Sc2V2AlGaAs2 (Pm)

This crystal was modelled from ScVAlAs (Pmn21; itself made from TiSi by substitution) by making a 1 + 1 superlattice of Al and Ga (100) planes (on the ordered crystal's own axes).

Method
The geometry is from PBEsol (VASP, 500 eV cutoff) under symmetry constraints. Values from the machine-learned potential PET-OMAD-S follow a separate relaxation.

Computing times, on virtual CPUs of a shared server
Method | k-points | One run
PBEsol (VASP) | 7×5×4 | 3 min on 1 CPU
PET-OMAD-S | n/a | under 1 s on 1 CPU
One run is the wall time to compute the 8-atom cell from scratch, at fixed geometry with those k-points, plus any analysis of its bands, orbitals and charges, which differs between methods.

Structure
The crystal is monoclinic (Pm). Its primitive cell in fractional coordinates:
a, b, c = 3.729, 5.17, 6.717 Å; α, β, γ = 89.91°, 90°, 90°
Ga 0.5 0.8381 0.6798
Al 0 0.3467 0.319
Sc 0 0.6344 0.9225
Sc 0.5 0.1299 0.075
V 0.5 0.3729 0.5762
V 0 0.8776 0.4258
As 0 0.1528 0.7765
As 0.5 0.6476 0.2251

Properties
Method | Formation energy (eV/atom) | Volume per atom (Å³) | Bulk modulus (GPa)
PBEsol | −0.514 | 16.19 | n/a
PET-OMAD-S | −0.495 | 16.18 | 115

It has no band gap in PBEsol. r2SCAN in the program GPAW has no result, as it didn't converge within the allowed steps.

Stability
At 0 K, PET-OMAD-S finds it unstable, with imaginary vibration in a supercell of 64 atoms (down to 33i cm⁻¹).